Cubic Eu4ClF7 from first principles

This crystal was modelled from EuF2 (Fm-3m) by replacing 12.5% of the F by Cl in an ordered pattern.

How was it computed?
VASP relaxed the cell in PBEsol, with PBE PAW potentials (F, Cl, Eu), a 520 eV cutoff, Gaussian smearing of 0.1 eV. A copy was also relaxed with the machine-learned potential SevenNet-l3i5.

Computing times, on virtual CPUs of a shared server
Method | k-points | One run
PBEsol (VASP) | 5×5×5 | 3.8 min on 16 CPUs
SevenNet-l3i5 | n/a | under 1 s on 1 CPU
One run is the wall time to compute the 12-atom cell from scratch, at fixed geometry with those k-points, plus any analysis of its bands, orbitals and charges, which differs between methods.

PBEsol often misses the gap of magnetic compounds like this one. PBEsol: Without U the 4f levels lie too near the Fermi level. The spins were started parallel, and another order may lie lower.

What does the calculation predict?
Property | Method and value
Formation energy (eV/atom) | PBEsol gives −3.546, SevenNet-l3i5 gives −3.597
Spin moment per atom (μB) | PBEsol gives 2.33
Volume per atom (Å³) | PBEsol gives 17.19, SevenNet-l3i5 gives 18.33
Bulk modulus (GPa) | SevenNet-l3i5 gives 60

It has no band gap in PBEsol.

What is known of its stability?
At 0 K, SevenNet-l3i5 finds no imaginary vibration at the zone centre. Its PBEsol energy of mixing from EuF2 and EuCl2 in the Fm-3m structure is +73 meV/atom.

Where are the atoms?
Cubic, P-43m (No. 215), with a = 5.909 Å
Cl 1b (1/2, 1/2, 1/2)
F 3d (0, 0, 1/2), 1a (0, 0, 0), 3c (0, 1/2, 1/2)
Eu 4e (0.238, 0.238, 0.762)

Eu has 1 Cl at 2.68 and 7 F at 2.43 to 2.60 Å.